Relaxed structures: Zr2Ni2Si3

In Zr2Ni2Si3, one Zr atom in 8 (9-fold site) was replaced by Ti or Hf. All runs used one cell of 28 atoms, in which the atoms and the lattice relaxed.

Zr2Ni2Si3 (P21/m), relaxed in r2SCAN (our DFT code):
{"group": "P2_1/m", "cell": {"a": 3.863, "b": 6.412, "c": 8.505, "beta": 103.12}, "sites": [["Ni", "4f", 0.3064, 0.0539, 0.6127], ["Si", "2e", 0.2217, 0.75, 0.4436], ["Si", "4f", 0.4348, 0.5627, 0.8695], ["Zr", "2e", 0.0517, 0.75, 0.1035], ["Zr", "2e", 0.1553, 0.25, 0.3106]]}

Zr2Ni2Si3 (P21/m), relaxed in PBEsol (our DFT code):
{"group": "P2_1/m", "cell": {"a": 3.838, "b": 6.384, "c": 8.471, "beta": 103.09}, "sites": [["Ni", "4f", 0.3061, 0.0542, 0.6121], ["Si", "2e", 0.2219, 0.75, 0.4439], ["Si", "4f", 0.4346, 0.5624, 0.8692], ["Zr", "2e", 0.0518, 0.75, 0.1038], ["Zr", "2e", 0.1549, 0.25, 0.3098]]}

Zr2Ni2Si3 (started in P21/m), relaxed in BEEF-vdW (VASP):
{"group": "Cmcm", "cell": {"a": 3.878, "b": 16.671, "c": 6.451}, "sites": [["Ni", "8f", 0, 0.3069, 0.554], ["Si", "4c", 0, 0.222, 0.25], ["Si", "8f", 0, 0.4354, 0.0636], ["Zr", "4c", 0, 0.0521, 0.25], ["Zr", "4c", 0, 0.1546, 0.75]]}

Zr2Ni2Si3 (P21/m), relaxed in r2SCAN+SOC (our DFT code):
{"group": "P2_1/m", "cell": {"a": 3.864, "b": 6.41, "c": 8.506, "beta": 103.12}, "sites": [["Ni", "4f", 0.3065, 0.0539, 0.6129], ["Si", "2e", 0.2217, 0.75, 0.4436], ["Si", "4f", 0.4348, 0.5627, 0.8695], ["Zr", "2e", 0.0517, 0.75, 0.1035], ["Zr", "2e", 0.1554, 0.25, 0.3108]]}

Zr2Ni2Si3 (P21/m), relaxed in HSE06 (our DFT code):
{"group": "P2_1/m", "cell": {"a": 3.865, "b": 6.385, "c": 8.493, "beta": 103.15}, "sites": [["Ni", "4f", 0.3073, 0.5541, 0.6147], ["Si", "2e", 0.2218, 0.25, 0.4435], ["Si", "4f", 0.4345, 0.0628, 0.869], ["Zr", "2e", 0.0516, 0.25, 0.103], ["Zr", "2e", 0.1559, 0.75, 0.3119]]}

Ti substituting for Zr (9-fold site) in Zr2Ni2Si3 (P21/m), 1 in 8, relaxed in r2SCAN (our DFT code):
28
Lattice="3.8516 0.0002 6.3857 3.8516 0.0002 -6.3857 1.9262 8.2687 0" pbc="T T T"
Zr 3.852 2.567 -4.773
Si 5.778 4.608 -4.787
Zr 5.778 7.425 -4.777
Ni 3.852 5.084 -3.541
Ni 5.775 3.209 -2.852
Si 3.836 7.2 -2.787
Zr 3.855 0.86 -1.596
Si 3.852 3.673 -1.596
Zr 5.782 5.702 -1.596
Si 3.836 7.2 -0.406
Si 7.719 7.193 -0.402
Ni 1.929 3.211 -0.339
Ni 5.775 3.209 -0.341
Ni 3.852 5.084 0.349
Ni 7.704 5.051 0.333
Si 1.885 1.085 0.379
Si 5.818 1.081 0.38
Zr 3.852 2.567 1.58
Si 5.778 4.608 1.594
Zr 5.778 7.425 1.584
Si 1.966 1.081 2.813
Si 5.737 1.085 2.814
Ni 3.853 5.051 2.86
Ni 5.781 3.211 3.532
Si 3.868 7.192 3.595
Ti 3.845 0.808 4.789
Si 3.852 3.604 4.789
Zr 5.773 5.693 4.789

Ti substituting for Zr (9-fold site) in Zr2Ni2Si3 (P21/m), 1 in 8, relaxed in PBEsol (our DFT code):
28
Lattice="3.8279 0.0002 6.3564 3.8279 0.0002 -6.3564 1.9143 8.2381 0" pbc="T T T"
Zr 3.828 2.55 -4.751
Si 5.742 4.588 -4.765
Zr 5.742 7.395 -4.755
Ni 3.828 5.059 -3.528
Ni 5.738 3.202 -2.837
Si 3.813 7.171 -2.777
Zr 3.831 0.86 -1.589
Si 3.829 3.664 -1.589
Zr 5.746 5.69 -1.589
Si 3.813 7.171 -0.402
Si 7.671 7.163 -0.398
Ni 1.918 3.204 -0.34
Ni 5.738 3.202 -0.341
Ni 7.657 5.027 0.333
Ni 3.828 5.059 0.349
Si 1.874 1.083 0.374
Si 5.782 1.08 0.376
Zr 3.828 2.55 1.573
Si 5.742 4.588 1.587
Zr 5.742 7.395 1.577
Si 1.954 1.08 2.802
Si 5.702 1.083 2.804
Ni 3.829 5.027 2.845
Ni 5.746 3.204 3.518
Si 3.843 7.163 3.576
Ti 3.822 0.809 4.767
Si 3.828 3.594 4.767
Zr 5.738 5.679 4.767

Ti substituting for Zr (9-fold site) in Zr2Ni2Si3 (P21/m), 1 in 8, relaxed in BEEF-vdW (VASP):
28
Lattice="3.8676 0.0002 6.4249 3.8676 0.0002 -6.4249 1.9342 8.3225 0" pbc="T T T"
Zr 3.868 2.572 -4.802
Si 5.802 4.634 -4.816
Zr 5.802 7.467 -4.806
Ni 3.868 5.125 -3.565
Ni 5.798 3.22 -2.869
Si 3.852 7.258 -2.798
Zr 3.871 0.871 -1.606
Si 3.869 3.702 -1.606
Zr 5.806 5.752 -1.606
Si 7.751 7.25 -0.411
Si 3.852 7.258 -0.414
Ni 1.938 3.223 -0.342
Ni 5.798 3.22 -0.344
Ni 7.736 5.092 0.335
Si 1.893 1.082 0.387
Si 5.842 1.077 0.39
Ni 3.868 5.125 0.352
Zr 3.868 2.572 1.59
Si 5.802 4.634 1.604
Zr 5.802 7.467 1.594
Si 1.974 1.077 2.823
Si 5.761 1.082 2.825
Ni 3.869 5.092 2.878
Ni 5.806 3.223 3.555
Si 3.884 7.249 3.623
Ti 3.861 0.822 4.819
Si 3.868 3.63 4.819
Zr 5.798 5.742 4.819

Ti substituting for Zr (9-fold site) in Zr2Ni2Si3 (P21/m), 1 in 8, relaxed in r2SCAN+SOC (our DFT code):
28
Lattice="3.8518 0.0002 6.3845 3.8518 0.0002 -6.3845 1.9264 8.2695 0" pbc="T T T"
Zr 3.852 2.569 -4.772
Si 5.778 4.608 -4.786
Zr 5.778 7.426 -4.776
Ni 3.852 5.085 -3.541
Ni 5.775 3.208 -2.851
Si 3.836 7.201 -2.786
Zr 3.856 0.86 -1.596
Si 3.853 3.673 -1.596
Zr 5.783 5.701 -1.596
Si 3.836 7.201 -0.406
Si 7.72 7.194 -0.402
Ni 1.93 3.209 -0.339
Ni 5.775 3.208 -0.341
Ni 3.852 5.085 0.348
Ni 7.705 5.053 0.333
Si 1.886 1.085 0.379
Si 5.817 1.081 0.38
Zr 3.852 2.569 1.58
Si 5.778 4.608 1.593
Zr 5.778 7.426 1.584
Si 1.966 1.081 2.812
Si 5.738 1.085 2.813
Ni 3.853 5.053 2.86
Ni 5.781 3.21 3.531
Si 3.868 7.194 3.595
Ti 3.845 0.809 4.788
Si 3.852 3.604 4.788
Zr 5.773 5.693 4.788

Ti substituting for Zr (9-fold site) in Zr2Ni2Si3 (P21/m), 1 in 8, relaxed in HSE06 (our DFT code):
28
Lattice="3.8506 0.0001 6.361 3.8506 0.0001 -6.361 1.9255 8.2551 0" pbc="T T T"
Zr 3.851 2.573 -4.754
Si 5.776 4.601 -4.768
Zr 5.777 7.419 -4.756
Ni 3.85 5.094 -3.531
Ni 5.772 3.188 -2.84
Si 3.836 7.186 -2.777
Zr 3.856 0.854 -1.59
Si 3.851 3.666 -1.59
Zr 5.78 5.68 -1.59
Si 3.836 7.186 -0.403
Si 7.716 7.176 -0.399
Ni 1.93 3.192 -0.339
Ni 5.772 3.188 -0.34
Ni 7.702 5.054 0.329
Si 1.883 1.088 0.374
Si 5.818 1.082 0.379
Ni 3.85 5.094 0.35
Zr 3.851 2.573 1.573
Si 5.776 4.601 1.587
Zr 5.777 7.419 1.575
Si 1.967 1.082 2.802
Si 5.733 1.088 2.806
Ni 3.852 5.054 2.851
Ni 5.781 3.192 3.519
Si 3.865 7.176 3.58
Ti 3.841 0.801 4.771
Si 3.851 3.588 4.771
Zr 5.772 5.677 4.771

Hf substituting for Zr (9-fold site) in Zr2Ni2Si3 (P21/m), 1 in 8, relaxed in r2SCAN (our DFT code):
28
Lattice="3.8595 0.0001 6.4038 3.8595 0.0001 -6.4038 1.93 8.2774 0" pbc="T T T"
Zr 3.86 2.569 -4.8
Si 5.789 4.606 -4.803
Zr 5.79 7.423 -4.801
Si 5.794 1.081 -3.599
Ni 3.86 5.076 -3.548
Ni 5.79 3.204 -2.856
Si 3.856 7.199 -2.799
Zr 3.86 0.856 -1.601
Si 3.86 3.673 -1.601
Zr 5.789 5.708 -1.601
Si 3.856 7.199 -0.403
Si 7.723 7.198 -0.402
Ni 1.929 3.203 -0.346
Ni 5.79 3.204 -0.346
Ni 3.86 5.076 0.346
Ni 7.719 5.07 0.344
Si 1.924 1.081 0.397
Si 5.794 1.081 0.397
Zr 3.86 2.569 1.598
Si 5.789 4.606 1.601
Zr 5.79 7.423 1.599
Si 5.784 1.081 2.805
Ni 3.86 5.07 2.858
Ni 5.788 3.203 3.548
Si 3.864 7.197 3.604
Hf 3.859 0.858 4.803
Si 3.859 3.665 4.803
Zr 5.789 5.708 4.803

Hf substituting for Zr (9-fold site) in Zr2Ni2Si3 (P21/m), 1 in 8, relaxed in PBEsol (our DFT code):
28
Lattice="3.8361 0.0001 6.3768 3.8361 0.0001 -6.3768 1.9182 8.2452 0" pbc="T T T"
Zr 3.836 2.552 -4.78
Si 5.754 4.584 -4.783
Zr 5.755 7.391 -4.781
Si 5.758 1.079 -3.582
Ni 3.837 5.051 -3.535
Ni 5.754 3.197 -2.842
Si 3.833 7.168 -2.79
Zr 3.836 0.855 -1.594
Si 3.836 3.662 -1.594
Zr 5.754 5.693 -1.594
Si 3.833 7.168 -0.399
Si 7.675 7.167 -0.398
Ni 1.918 3.196 -0.347
Ni 5.754 3.197 -0.346
Ni 7.672 5.045 0.345
Ni 3.837 5.051 0.347
Si 1.914 1.079 0.393
Si 5.758 1.079 0.394
Zr 3.836 2.552 1.592
Si 5.754 4.584 1.594
Zr 5.755 7.391 1.593
Si 5.75 1.079 2.795
Ni 3.836 5.045 2.843
Ni 5.754 3.197 3.535
Si 3.839 7.166 3.586
Hf 3.835 0.858 4.783
Si 3.836 3.656 4.783
Zr 5.754 5.693 4.783

Hf substituting for Zr (9-fold site) in Zr2Ni2Si3 (P21/m), 1 in 8, relaxed in BEEF-vdW (VASP):
28
Lattice="3.8753 0.0001 6.4446 3.8753 0.0001 -6.4446 1.9379 8.3301 0" pbc="T T T"
Zr 3.875 2.573 -4.831
Si 5.813 4.631 -4.834
Zr 5.813 7.464 -4.832
Si 5.817 1.077 -3.628
Ni 3.876 5.116 -3.572
Ni 5.814 3.216 -2.873
Si 3.872 7.256 -2.811
Zr 3.876 0.866 -1.611
Si 3.876 3.7 -1.611
Zr 5.813 5.756 -1.611
Si 3.872 7.256 -0.411
Si 7.755 7.254 -0.411
Ni 1.937 3.215 -0.349
Ni 5.814 3.216 -0.349
Ni 3.876 5.116 0.349
Ni 7.751 5.111 0.347
Si 1.933 1.077 0.406
Si 5.817 1.077 0.406
Zr 3.875 2.573 1.608
Si 5.813 4.631 1.611
Zr 5.813 7.464 1.61
Si 5.809 1.077 2.817
Ni 3.875 5.111 2.875
Ni 5.812 3.216 3.571
Si 3.879 7.254 3.633
Hf 3.875 0.871 4.833
Si 3.875 3.694 4.833
Zr 5.813 5.756 4.833

Hf substituting for Zr (9-fold site) in Zr2Ni2Si3 (P21/m), 1 in 8, relaxed in r2SCAN+SOC (our DFT code):
28
Lattice="3.8599 0.0002 6.4017 3.8599 0.0002 -6.4017 1.9304 8.2782 0" pbc="T T T"
Zr 3.86 2.57 -4.798
Si 5.79 4.607 -4.801
Zr 5.791 7.424 -4.8
Si 5.796 1.081 -3.597
Ni 3.861 5.078 -3.547
Ni 5.79 3.203 -2.855
Si 3.856 7.2 -2.798
Zr 3.86 0.856 -1.6
Si 3.86 3.673 -1.6
Zr 5.79 5.707 -1.6
Si 3.856 7.2 -0.403
Si 7.725 7.199 -0.402
Ni 1.929 3.202 -0.346
Ni 5.79 3.203 -0.346
Ni 3.861 5.078 0.346
Ni 7.72 5.072 0.344
Si 1.924 1.081 0.397
Si 5.796 1.081 0.397
Zr 3.86 2.57 1.597
Si 5.79 4.607 1.6
Zr 5.791 7.424 1.599
Si 5.784 1.081 2.804
Ni 3.861 5.072 2.857
Ni 5.789 3.203 3.547
Si 3.865 7.198 3.603
Hf 3.859 0.857 4.801
Si 3.86 3.665 4.801
Zr 5.79 5.707 4.801

Hf substituting for Zr (9-fold site) in Zr2Ni2Si3 (P21/m), 1 in 8, relaxed in HSE06 (our DFT code):
28
Lattice="3.8626 0 6.3796 3.8626 0 -6.3796 1.9312 8.2664 0" pbc="T T T"
Zr 3.863 2.576 -4.783
Si 5.794 4.601 -4.785
Zr 5.794 7.418 -4.784
Si 5.796 1.082 -3.587
Ni 3.863 5.084 -3.536
Ni 5.794 3.183 -2.844
Si 3.86 7.185 -2.789
Zr 3.863 0.848 -1.595
Si 3.862 3.666 -1.595
Zr 5.793 5.689 -1.595
Si 3.86 7.185 -0.401
Si 7.728 7.183 -0.401
Ni 1.931 3.183 -0.346
Ni 5.794 3.183 -0.345
Ni 3.863 5.084 0.346
Ni 7.725 5.08 0.344
Si 1.929 1.083 0.398
Si 5.796 1.082 0.397
Zr 3.863 2.576 1.593
Si 5.794 4.601 1.596
Zr 5.794 7.418 1.595
Si 5.792 1.083 2.792
Ni 3.862 5.08 2.845
Ni 5.793 3.183 3.536
Si 3.865 7.183 3.591
Hf 3.862 0.854 4.785
Si 3.862 3.664 4.785
Zr 5.794 5.69 4.785
